Relaxed structures: Ta2Co3Cu

Shear strain was applied to Ta2Co3Cu between [0001] and [1-100]. The strain is the decrease of the right angle between them, in hundredths of a radian. Indices refer to the conventional cell of the ordered crystal (R-3m). On the cubic axes of the simpler crystal in which Co and Cu aren't told apart, [0001] is of the type <111> and [1-100] is of the type <211>. Only the atoms relaxed in the strained cells.

Ta2Co3Cu (R-3m), relaxed in SG4 (VASP):
{"group": "R-3m", "cell": {"a": 4.766, "c": 11.409}, "sites": [["Co", "9d", 0, 0.5, 0.5], ["Cu", "3a", 0, 0, 0], ["Ta", "6c", 0, 0, 0.3738]]}

Ta2Co3Cu (R-3m), relaxed in r2SCAN+rVV10 (our DFT code):
{"group": "R-3m", "cell": {"a": 4.77, "c": 11.387}, "sites": [["Co", "9d", 0, 0.5, 0.5], ["Cu", "3a", 0, 0, 0], ["Ta", "6c", 0, 0, 0.3735]]}

Ta2Co3Cu (R-3m), relaxed in HSE12 (our DFT code):
{"group": "R-3m", "cell": {"a": 4.82, "c": 11.269}, "sites": [["Co", "9d", 0, 0.5, 0.5], ["Cu", "3a", 0, 0, 0], ["Ta", "6c", 0, 0, 0.3694]]}

Ta2Co3Cu (R-3m), relaxed in WC (SIESTA):
{"group": "R-3m", "cell": {"a": 4.772, "c": 11.429}, "sites": [["Co", "9d", 0, 0.5, 0.5], ["Cu", "3a", 0, 0, 0], ["Ta", "6c", 0, 0, 0.3738]]}

Ta2Co3Cu (R-3m), +2.25% shear strain between [0001] and [1-100], relaxed in r2SCAN (our DFT code):
{"group": "C2/m", "cell": {"a": 8.159, "b": 4.784, "c": 4.654, "beta": 123.82}, "sites": [["Co", "2c", 0, 0, 0.5], ["Co", "4e", 0.25, 0.25, 0], ["Cu", "2a", 0, 0, 0], ["Ta", "4i", 0.1275, 0.5, 0.3759]]}

Ta2Co3Cu (R-3m), +2.25% shear strain between [0001] and [1-100], relaxed in PBEsol (our DFT code):
{"group": "C2/m", "cell": {"a": 8.138, "b": 4.763, "c": 4.639, "beta": 123.91}, "sites": [["Co", "2c", 0, 0, 0.5], ["Co", "4e", 0.25, 0.25, 0], ["Cu", "2a", 0, 0, 0], ["Ta", "4i", 0.1272, 0.5, 0.3758]]}

Ta2Co3Cu (R-3m), +2.25% shear strain between [0001] and [1-100], relaxed in SG4 (VASP):
{"group": "C2/m", "cell": {"a": 8.147, "b": 4.766, "c": 4.644, "beta": 123.93}, "sites": [["Co", "2c", 0, 0, 0.5], ["Co", "4e", 0.25, 0.25, 0], ["Cu", "2a", 0, 0, 0], ["Ta", "4i", 0.1272, 0.5, 0.3758]]}

Ta2Co3Cu (R-3m), +2.25% shear strain between [0001] and [1-100], relaxed in r2SCAN+rVV10 (our DFT code):
{"group": "C2/m", "cell": {"a": 8.134, "b": 4.77, "c": 4.639, "beta": 123.81}, "sites": [["Co", "2c", 0, 0, 0.5], ["Co", "4e", 0.25, 0.25, 0], ["Cu", "2a", 0, 0, 0], ["Ta", "4i", 0.1275, 0.5, 0.3758]]}

Ta2Co3Cu (R-3m), +2.25% shear strain between [0001] and [1-100], relaxed in HSE06 (our DFT code):
{"group": "C2/m", "cell": {"a": 8.085, "b": 4.813, "c": 4.629, "beta": 123.01}, "sites": [["Co", "2c", 0, 0, 0.5], ["Co", "4e", 0.25, 0.25, 0], ["Cu", "2a", 0, 0, 0], ["Ta", "4i", 0.1308, 0.5, 0.3742]]}

Ta2Co3Cu (R-3m), +2.25% shear strain between [0001] and [1-100], relaxed in WC (SIESTA):
{"group": "C2/m", "cell": {"a": 8.161, "b": 4.772, "c": 4.651, "beta": 123.95}, "sites": [["Co", "2c", 0, 0, 0.5], ["Co", "4e", 0.25, 0.25, 0], ["Cu", "2a", 0, 0, 0], ["Ta", "4i", 0.1271, 0.5, 0.376]]}

Ta2Co3Cu (R-3m), +4.5% shear strain between [0001] and [1-100], relaxed in r2SCAN (our DFT code):
{"group": "C2/m", "cell": {"a": 8.219, "b": 4.784, "c": 4.603, "beta": 123.54}, "sites": [["Co", "2c", 0, 0, 0.5], ["Co", "4e", 0.25, 0.25, 0], ["Cu", "2a", 0, 0, 0], ["Ta", "4i", 0.1285, 0.5, 0.3779]]}

Ta2Co3Cu (R-3m), +4.5% shear strain between [0001] and [1-100], relaxed in PBEsol (our DFT code):
{"group": "C2/m", "cell": {"a": 8.197, "b": 4.763, "c": 4.589, "beta": 123.64}, "sites": [["Co", "2c", 0, 0, 0.5], ["Co", "4e", 0.25, 0.25, 0], ["Cu", "2a", 0, 0, 0], ["Ta", "4i", 0.128, 0.5, 0.3776]]}

Ta2Co3Cu (R-3m), +4.5% shear strain between [0001] and [1-100], relaxed in SG4 (VASP):
{"group": "C2/m", "cell": {"a": 8.206, "b": 4.766, "c": 4.594, "beta": 123.66}, "sites": [["Co", "2c", 0, 0, 0.5], ["Co", "4e", 0.25, 0.25, 0], ["Cu", "2a", 0, 0, 0], ["Ta", "4i", 0.128, 0.5, 0.3777]]}

Ta2Co3Cu (R-3m), +4.5% shear strain between [0001] and [1-100], relaxed in r2SCAN+rVV10 (our DFT code):
{"group": "C2/m", "cell": {"a": 8.193, "b": 4.77, "c": 4.589, "beta": 123.54}, "sites": [["Co", "2c", 0, 0, 0.5], ["Co", "4e", 0.25, 0.25, 0], ["Cu", "2a", 0, 0, 0], ["Ta", "4i", 0.1284, 0.5, 0.3778]]}

Ta2Co3Cu (R-3m), +4.5% shear strain between [0001] and [1-100], relaxed in HSE06 (our DFT code):
{"group": "C2/m", "cell": {"a": 8.144, "b": 4.813, "c": 4.579, "beta": 122.73}, "sites": [["Co", "2c", 0, 0, 0.5], ["Co", "4e", 0.25, 0.25, 0], ["Cu", "2a", 0, 0, 0], ["Ta", "4i", 0.1323, 0.5, 0.3776]]}

Ta2Co3Cu (R-3m), +4.5% shear strain between [0001] and [1-100], relaxed in WC (SIESTA):
{"group": "C2/m", "cell": {"a": 8.22, "b": 4.772, "c": 4.601, "beta": 123.68}, "sites": [["Co", "2c", 0, 0, 0.5], ["Co", "4e", 0.25, 0.25, 0], ["Cu", "2a", 0, 0, 0], ["Ta", "4i", 0.1279, 0.5, 0.3776]]}

Ta2Co3Cu (R-3m), +6.75% shear strain between [0001] and [1-100], relaxed in r2SCAN (our DFT code):
{"group": "C2/m", "cell": {"a": 8.279, "b": 4.784, "c": 4.553, "beta": 123.28}, "sites": [["Co", "2c", 0, 0, 0.5], ["Co", "4e", 0.25, 0.25, 0], ["Cu", "2a", 0, 0, 0], ["Ta", "4i", 0.1292, 0.5, 0.3798]]}

Ta2Co3Cu (R-3m), +6.75% shear strain between [0001] and [1-100], relaxed in PBEsol (our DFT code):
{"group": "C2/m", "cell": {"a": 8.254, "b": 4.763, "c": 4.539, "beta": 123.34}, "sites": [["Co", "2c", 0, 0, 0.5], ["Co", "4f", 0.25, 0.25, 0.5], ["Cu", "2a", 0, 0, 0], ["Ta", "4i", 0.1286, 0.5, 0.8779]]}

Ta2Co3Cu (R-3m), +6.75% shear strain between [0001] and [1-100], relaxed in SG4 (VASP):
{"group": "C2/m", "cell": {"a": 8.26, "b": 4.766, "c": 4.544, "beta": 123.33}, "sites": [["Co", "2c", 0, 0, 0.5], ["Co", "4f", 0.25, 0.25, 0.5], ["Cu", "2a", 0, 0, 0], ["Ta", "4i", 0.1287, 0.5, 0.878]]}

Ta2Co3Cu (R-3m), +6.75% shear strain between [0001] and [1-100], relaxed in r2SCAN+rVV10 (our DFT code):
{"group": "C2/m", "cell": {"a": 8.253, "b": 4.77, "c": 4.539, "beta": 123.27}, "sites": [["Co", "2c", 0, 0, 0.5], ["Co", "4e", 0.25, 0.25, 0], ["Cu", "2a", 0, 0, 0], ["Ta", "4i", 0.1292, 0.5, 0.3796]]}

Ta2Co3Cu (R-3m), +6.75% shear strain between [0001] and [1-100], relaxed in HSE06 (our DFT code):
{"group": "C2/m", "cell": {"a": 8.205, "b": 4.813, "c": 4.529, "beta": 122.46}, "sites": [["Co", "2c", 0, 0, 0.5], ["Co", "4e", 0.25, 0.25, 0], ["Cu", "2a", 0, 0, 0], ["Ta", "4i", 0.1336, 0.5, 0.3809]]}

Ta2Co3Cu (R-3m), +6.75% shear strain between [0001] and [1-100], relaxed in HSE12 (our DFT code):
{"group": "C2/m", "cell": {"a": 8.191, "b": 4.82, "c": 4.524, "beta": 122.3}, "sites": [["Co", "2c", 0, 0, 0.5], ["Co", "4e", 0.25, 0.25, 0], ["Cu", "2a", 0, 0, 0], ["Ta", "4i", 0.1346, 0.5, 0.3794]]}

Ta2Co3Cu (R-3m), +6.75% shear strain between [0001] and [1-100], relaxed in WC (SIESTA):
{"group": "C2/m", "cell": {"a": 8.271, "b": 4.772, "c": 4.551, "beta": 123.32}, "sites": [["Co", "2c", 0, 0, 0.5], ["Co", "4f", 0.25, 0.25, 0.5], ["Cu", "2a", 0, 0, 0], ["Ta", "4i", 0.1286, 0.5, 0.8779]]}
